Magnetic moments of Cr5Ga2B3 (R-3m)

The starting structure is that of Ti5Al2C3 (R-3m), with Ti replaced by Cr, Al replaced by Ga, and C replaced by B.

VASP relaxed the atoms and the lattice in PBE, with PBE PAW potentials (B, Cr_pv, Ga_d), a 520 eV cutoff, Gaussian smearing of 0.1 eV and 10×10×10 k-points along the computed cell's own vectors. The spins are collinear and spin–orbit coupling is left out, so no moment has an orbital part. An atom's moment is the part within a sphere round it, so the atoms' moments needn't add up to the cell's. In a test, a search of spin orders like the one below ended with antiparallel spins for three in four known antiferromagnets, and with parallel ones for seven in eight ferromagnets.

Computing times, on virtual CPUs of a shared Intel Xeon server
Method | k-points | Work | Runs | Total CPU time
PBE (VASP) | 10×10×10 | 1 cell of 10 atoms, relaxed | 6 | 41 h
A total includes any relaxation, mostly from another method's geometry, and further runs for band edges, spin states, other properties or references, whose cells and meshes can differ.

The PBE formation energy is against the pure elements, each relaxed by the same method, and has no fitted corrections. In a test on known compounds, such values lay typically 0.05 eV per atom from measured enthalpies, and over 0.18 in one case of ten. It doesn't show whether the crystal is stable against other compounds.

The crystal is trigonal (R-3m). Its 10-atom cell in POSCAR format:
Cr5Ga2B3
1.0
-2.9081 0 0
1.4541 -2.5185 0
1.4541 0.8395 15.0149
B Cr Ga
3 5 2
Direct
0.7212 0.8606 0.5817
0.2788 0.1394 0.4183
0 0 0
0 0.5 0.5
0.5629 0.7814 0.3443
0.383 0.6915 0.0745
0.617 0.3085 0.9255
0.4371 0.2186 0.6557
0.1938 0.5969 0.7907
0.8062 0.4031 0.2093

Spin moments in μB, in the same order of atoms:
PBE: 0.00 0.00 −0.03 −0.02 0.06 0.32 0.32 0.06 −0.01 −0.01

Net spin moment of the 10-atom cell: PBE gives 0.71 μB
Formation energy: PBE gives −0.099 eV/atom
Volume: PBE gives 11.00 Å³ per atom

In PBE the state given has parallel spins, and no gap or one of under 0.1 eV. Its spins started with sizes of 3 μB on Cr. The crystal was first relaxed from a start with parallel spins, and two other patterns of signs were then tried at that geometry. The first state is the one given. The nearest other had antiparallel spins that cancel, and lay within 1 meV per atom of Cr of it, above or below. So small a difference leaves the true order open. The relaxation kept the symmetry of the atoms and their starting spins. Any distortions of under 0.02 Å were then averaged out.